Relaxed structures: WPd6Zn

One point defect at a time was put into WPd6Zn: Zn vacancy; W vacancy; Pd-on-W antisite. The perfect cell has 32 atoms. Its lattice was held, and the atoms relaxed.

WPd6Zn (P4/mmm), relaxed in r2SCAN+D3(BJ)-ATM:
{"group": "P4/mmm", "cell": {"a": 3.877, "c": 7.758}, "sites": [["Pd", "1c", 0.5, 0.5, 0], ["Pd", "1d", 0.5, 0.5, 0.5], ["Pd", "4i", 0, 0.5, 0.2442], ["W", "1a", 0, 0, 0], ["Zn", "1b", 0, 0, 0.5]]}

A neutral Zn vacancy in WPd6Zn (P4/mmm), 32-atom cell, relaxed in r2SCAN:
{"group": "I4/mmm", "cell": {"a": 7.773, "c": 15.554}, "sites": [["Pd", "8f", 0.25, 0.25, 0.25], ["Pd", "8h", 0.2473, 0.2473, 0.5], ["Pd", "16n", 0, 0.2497, 0.1273], ["Pd", "16n", 0, 0.2499, 0.3711], ["W", "4d", 0, 0.5, 0.25], ["W", "4e", 0, 0, 0.2466], ["Zn", "2b", 0, 0, 0.5], ["Zn", "4c", 0, 0.5, 0]]}

A neutral Zn vacancy in WPd6Zn (P4/mmm), 32-atom cell, relaxed in PBEsol:
{"group": "I4/mmm", "cell": {"a": 7.731, "c": 15.436}, "sites": [["Pd", "8f", 0.25, 0.25, 0.25], ["Pd", "8h", 0.2484, 0.2484, 0.5], ["Pd", "16n", 0, 0.2494, 0.127], ["Pd", "16n", 0, 0.2499, 0.3716], ["W", "4d", 0, 0.5, 0.25], ["W", "4e", 0, 0, 0.2469], ["Zn", "2b", 0, 0, 0.5], ["Zn", "4c", 0, 0.5, 0]]}

A neutral Zn vacancy in WPd6Zn (P4/mmm), 32-atom cell, relaxed in r2SCAN+D3(BJ)-ATM:
{"group": "I4/mmm", "cell": {"a": 7.753, "c": 15.516}, "sites": [["Pd", "8f", 0.25, 0.25, 0.25], ["Pd", "8h", 0.2477, 0.2477, 0.5], ["Pd", "16n", 0, 0.2496, 0.1271], ["Pd", "16n", 0, 0.2499, 0.3714], ["W", "4d", 0, 0.5, 0.25], ["W", "4e", 0, 0, 0.2467], ["Zn", "2b", 0, 0, 0.5], ["Zn", "4c", 0, 0.5, 0]]}

A neutral W vacancy in WPd6Zn (P4/mmm), 32-atom cell, relaxed in r2SCAN:
{"group": "I4/mmm", "cell": {"a": 7.773, "c": 15.554}, "sites": [["Pd", "8f", 0.25, 0.25, 0.25], ["Pd", "8h", 0.2484, 0.2484, 0.5], ["Pd", "16n", 0, 0.2487, 0.3777], ["Pd", "16n", 0, 0.2543, 0.1227], ["W", "2b", 0, 0, 0.5], ["W", "4c", 0, 0.5, 0], ["Zn", "4d", 0, 0.5, 0.25], ["Zn", "4e", 0, 0, 0.2458]]}

A neutral W vacancy in WPd6Zn (P4/mmm), 32-atom cell, relaxed in PBEsol:
{"group": "I4/mmm", "cell": {"a": 7.731, "c": 15.436}, "sites": [["Pd", "8f", 0.25, 0.25, 0.25], ["Pd", "8h", 0.2489, 0.2489, 0.5], ["Pd", "16n", 0, 0.2489, 0.3774], ["Pd", "16n", 0, 0.2535, 0.1228], ["W", "2b", 0, 0, 0.5], ["W", "4c", 0, 0.5, 0], ["Zn", "4d", 0, 0.5, 0.25], ["Zn", "4e", 0, 0, 0.2463]]}

A neutral W vacancy in WPd6Zn (P4/mmm), 32-atom cell, relaxed in r2SCAN+D3(BJ)-ATM:
{"group": "I4/mmm", "cell": {"a": 7.753, "c": 15.516}, "sites": [["Pd", "8f", 0.25, 0.25, 0.25], ["Pd", "8h", 0.2487, 0.2487, 0.5], ["Pd", "16n", 0, 0.2487, 0.3775], ["Pd", "16n", 0, 0.2538, 0.1228], ["W", "2b", 0, 0, 0.5], ["W", "4c", 0, 0.5, 0], ["Zn", "4d", 0, 0.5, 0.25], ["Zn", "4e", 0, 0, 0.246]]}

A neutral Pd-on-W antisite in WPd6Zn (P4/mmm), 32-atom cell, relaxed in r2SCAN:
{"group": "I4/mmm", "cell": {"a": 7.773, "c": 15.554}, "sites": [["Pd", "2a", 0, 0, 0], ["Pd", "8f", 0.25, 0.25, 0.25], ["Pd", "8h", 0.2449, 0.2449, 0.5], ["Pd", "16n", 0, 0.2485, 0.3771], ["Pd", "16n", 0, 0.2563, 0.1233], ["W", "2b", 0, 0, 0.5], ["W", "4c", 0, 0.5, 0], ["Zn", "4d", 0, 0.5, 0.25], ["Zn", "4e", 0, 0, 0.2467]]}

A neutral Pd-on-W antisite in WPd6Zn (P4/mmm), 32-atom cell, relaxed in PBEsol:
{"group": "I4/mmm", "cell": {"a": 7.731, "c": 15.436}, "sites": [["Pd", "2a", 0, 0, 0], ["Pd", "8f", 0.25, 0.25, 0.25], ["Pd", "8h", 0.2456, 0.2456, 0.5], ["Pd", "16n", 0, 0.2489, 0.377], ["Pd", "16n", 0, 0.2552, 0.1235], ["W", "2b", 0, 0, 0.5], ["W", "4c", 0, 0.5, 0], ["Zn", "4d", 0, 0.5, 0.25], ["Zn", "4e", 0, 0, 0.2472]]}

A neutral Pd-on-W antisite in WPd6Zn (P4/mmm), 32-atom cell, relaxed in r2SCAN+D3(BJ)-ATM:
{"group": "I4/mmm", "cell": {"a": 7.753, "c": 15.516}, "sites": [["Pd", "2a", 0, 0, 0], ["Pd", "8f", 0.25, 0.25, 0.25], ["Pd", "8h", 0.245, 0.245, 0.5], ["Pd", "16n", 0, 0.2486, 0.3769], ["Pd", "16n", 0, 0.256, 0.1234], ["W", "2b", 0, 0, 0.5], ["W", "4c", 0, 0.5, 0], ["Zn", "4d", 0, 0.5, 0.25], ["Zn", "4e", 0, 0, 0.2468]]}
